Relaxed structures: ZrSi2

Films of ZrSi2 with (110) faces were cut to different thicknesses. Each has the bulk's composition, and bare surfaces. The in-plane lattice was held at the bulk's, and all atoms relaxed.

The (110) surface of ZrSi2 (Fddd), 4.4 Å film, relaxed in PBE:
12
Lattice="5.0354 0 0 0 9.0036 0 0 0 16.5674" pbc="T T F"
Si 2.559 5.194 6.819
Si 0.041 6.06 6.819
Zr 3.715 2.682 7.071
Zr 1.197 8.572 7.071
Si 1.212 2.295 7.954
Si 3.73 8.959 7.954
Si 0.151 4.457 8.613
Si 2.669 6.797 8.613
Zr 2.684 4.071 9.497
Zr 0.166 7.184 9.497
Si 1.322 0.693 9.749
Si 3.84 1.558 9.749

The (110) surface of ZrSi2 (Fddd), 4.4 Å film, relaxed in r2SCAN:
12
Lattice="5.0351 0 0 0 8.9781 0 0 0 16.5674" pbc="T T F"
Si 2.589 5.195 6.821
Si 0.071 6.028 6.821
Zr 3.707 2.673 7.077
Zr 1.19 8.55 7.077
Si 1.205 2.296 7.96
Si 3.723 8.927 7.96
Si 0.158 4.438 8.607
Si 2.676 6.785 8.607
Zr 2.691 4.061 9.49
Zr 0.174 7.162 9.49
Si 1.293 0.706 9.747
Si 3.81 1.539 9.747

The (110) surface of ZrSi2 (Fddd), 6.6 Å film, relaxed in PBE:
18
Lattice="5.0354 0 0 0 9.0036 0 0 0 18.7707" pbc="T T F"
Si 2.972 4.998 6.545
Si 0.455 6.257 6.545
Zr 3.693 2.356 7.322
Zr 1.175 8.899 7.322
Si 0.117 4.43 8.069
Si 2.635 6.825 8.069
Si 1.204 2.273 8.56
Si 3.721 8.981 8.56
Zr 2.588 4.454 9.385
Zr 0.07 6.8 9.385
Si 3.972 2.273 10.211
Si 1.454 8.981 10.211
Si 0.023 4.43 10.702
Si 2.54 6.825 10.702
Zr 1.482 2.356 11.448
Zr 4 8.899 11.448
Si 2.203 4.998 12.225
Si 4.721 6.257 12.225

The (110) surface of ZrSi2 (Fddd), 6.6 Å film, relaxed in r2SCAN:
18
Lattice="5.0351 0 0 0 8.9781 0 0 0 18.7707" pbc="T T F"
Si 3.016 5.002 6.56
Si 0.498 6.221 6.56
Zr 3.687 2.351 7.339
Zr 1.169 8.872 7.339
Si 0.114 4.42 8.081
Si 2.631 6.803 8.081
Si 1.193 2.29 8.535
Si 3.71 8.932 8.535
Zr 2.587 4.438 9.385
Zr 0.07 6.785 9.385
Si 3.982 2.29 10.236
Si 1.465 8.932 10.236
Si 0.026 4.42 10.689
Si 2.544 6.803 10.689
Zr 1.488 2.351 11.432
Zr 4.005 8.872 11.432
Si 2.159 5.002 12.211
Si 4.677 6.221 12.211

The (110) surface of ZrSi2 (Fddd), 8.8 Å film, relaxed in PBE:
24
Lattice="5.0354 0 0 0 9.0036 0 0 0 20.974" pbc="T T F"
Si 2.987 4.989 6.607
Si 0.469 6.266 6.607
Zr 3.712 2.371 7.205
Zr 1.195 8.883 7.205
Si 0.102 4.425 8.114
Si 2.62 6.829 8.114
Si 1.213 2.265 8.504
Si 3.731 8.99 8.504
Zr 2.585 4.489 9.468
Zr 0.067 6.766 9.468
Si 1.455 0.011 10
Si 3.973 2.24 10
Si 5.014 4.512 10.974
Si 2.496 6.742 10.974
Zr 1.367 2.264 11.506
Zr 3.884 8.991 11.506
Si 2.738 4.488 12.47
Si 0.221 6.767 12.47
Si 3.849 2.327 12.86
Si 1.331 8.927 12.86
Zr 0.239 4.382 13.769
Zr 2.757 6.873 13.769
Si 3.482 0.487 14.367
Si 0.965 1.764 14.367

The (110) surface of ZrSi2 (Fddd), 8.8 Å film, relaxed in r2SCAN:
24
Lattice="5.0351 0 0 0 8.9781 0 0 0 20.974" pbc="T T F"
Si 3.099 5.04 6.633
Si 0.581 6.182 6.633
Zr 3.711 2.372 7.212
Zr 1.194 8.851 7.212
Si 0.1 4.389 8.156
Si 2.618 6.834 8.156
Si 1.206 2.256 8.503
Si 3.724 8.967 8.503
Zr 2.582 4.475 9.464
Zr 0.064 6.748 9.464
Si 1.474 0.006 9.999
Si 3.991 2.239 9.999
Si 4.995 4.495 10.975
Si 2.477 6.728 10.975
Zr 1.369 2.259 11.51
Zr 3.887 8.964 11.51
Si 2.745 4.478 12.471
Si 0.227 6.745 12.471
Si 3.851 2.345 12.818
Si 1.333 8.878 12.818
Zr 0.24 4.362 13.762
Zr 2.757 6.861 13.762
Si 3.37 0.551 14.341
Si 0.852 1.693 14.341

The (110) surface of ZrSi2 (Fddd), 11.0 Å film, relaxed in PBE:
30
Lattice="5.0354 0 0 0 9.0036 0 0 0 23.1773" pbc="T T F"
Si 3.01 5.02 6.579
Si 0.493 6.234 6.579
Zr 3.692 2.368 7.234
Zr 1.175 8.886 7.234
Si 0.106 4.411 8.109
Si 2.623 6.844 8.109
Si 1.2 2.253 8.529
Si 3.718 9.002 8.529
Zr 2.585 4.472 9.413
Zr 0.068 6.783 9.413
Si 1.437 0.012 10.048
Si 3.955 2.239 10.048
Si 5.008 4.494 10.909
Si 2.491 6.761 10.909
Zr 3.881 0.001 11.589
Zr 1.364 2.25 11.589
Si 2.755 4.494 12.268
Si 0.237 6.761 12.268
Si 1.29 0.012 13.13
Si 3.808 2.239 13.13
Zr 0.142 4.472 13.765
Zr 2.66 6.783 13.765
Si 1.527 2.253 14.648
Si 4.045 9.002 14.648
Si 2.622 4.411 15.069
Si 0.104 6.844 15.069
Zr 4.071 2.368 15.943
Zr 1.553 8.886 15.943
Si 4.753 5.02 16.598
Si 2.235 6.234 16.598

The (110) surface of ZrSi2 (Fddd), 11.0 Å film, relaxed in r2SCAN:
30
Lattice="5.0351 0 0 0 8.9781 0 0 0 23.1773" pbc="T T F"
Si 3.115 5.062 6.61
Si 0.598 6.161 6.61
Zr 3.691 2.37 7.247
Zr 1.173 8.852 7.247
Si 0.106 4.382 8.149
Si 2.624 6.841 8.149
Si 1.192 2.25 8.52
Si 3.709 8.973 8.52
Zr 2.584 4.457 9.416
Zr 0.067 6.766 9.416
Si 1.455 0.006 10.046
Si 3.973 2.238 10.046
Si 4.993 4.48 10.915
Si 2.476 6.743 10.915
Zr 3.881 0.003 11.589
Zr 1.364 2.241 11.589
Si 2.769 4.48 12.262
Si 0.251 6.743 12.262
Si 1.272 0.006 13.132
Si 3.79 2.238 13.132
Zr 0.143 4.457 13.761
Zr 2.66 6.766 13.761
Si 1.535 2.25 14.657
Si 4.053 8.973 14.657
Si 2.621 4.382 15.029
Si 0.104 6.841 15.029
Zr 4.072 2.37 15.93
Zr 1.554 8.852 15.93
Si 4.647 5.062 16.567
Si 2.129 6.161 16.567
